Relaxed structures: MoSSe

A uniaxial stress strained MoSSe along [0001]. Positive strain is tensile. Indices refer to the conventional cell of the ordered crystal (P-3m1). The atoms and the rest of the lattice relaxed, so that the only stress is the imposed one.

MoSSe (P-3m1), +1.5% uniaxial strain along [0001], relaxed in PBE+D3(BJ) (VASP):
{"group": "P-3m1", "cell": {"a": 3.21, "c": 12.597}, "sites": [["Mo", "2d", "1/3", "2/3", 0.7403], ["S", "2d", "1/3", "2/3", 0.3815], ["Se", "2d", "1/3", "2/3", 0.1237]]}

MoSSe (P-3m1), +3% uniaxial strain along [0001], relaxed in PBE+D3(BJ) (VASP):
{"group": "P-3m1", "cell": {"a": 3.208, "c": 12.783}, "sites": [["Mo", "2d", "1/3", "2/3", 0.7404], ["S", "2d", "1/3", "2/3", 0.3797], ["Se", "2d", "1/3", "2/3", 0.1253]]}

MoSSe (P-3m1), +4.5% uniaxial strain along [0001], relaxed in PBE+D3(BJ) (VASP):
{"group": "P-3m1", "cell": {"a": 3.207, "c": 12.969}, "sites": [["Mo", "2d", "1/3", "2/3", 0.7407], ["S", "2d", "1/3", "2/3", 0.3779], ["Se", "2d", "1/3", "2/3", 0.1268]]}

MoSSe (P-3m1), +4.5% uniaxial strain along [0001], other dimensions held, relaxed in PBE+D3(BJ) (VASP):
{"group": "P-3m1", "cell": {"a": 3.212, "c": 12.969}, "sites": [["Mo", "2d", "1/3", "2/3", 0.7407], ["S", "2d", "1/3", "2/3", 0.3777], ["Se", "2d", "1/3", "2/3", 0.1269]]}
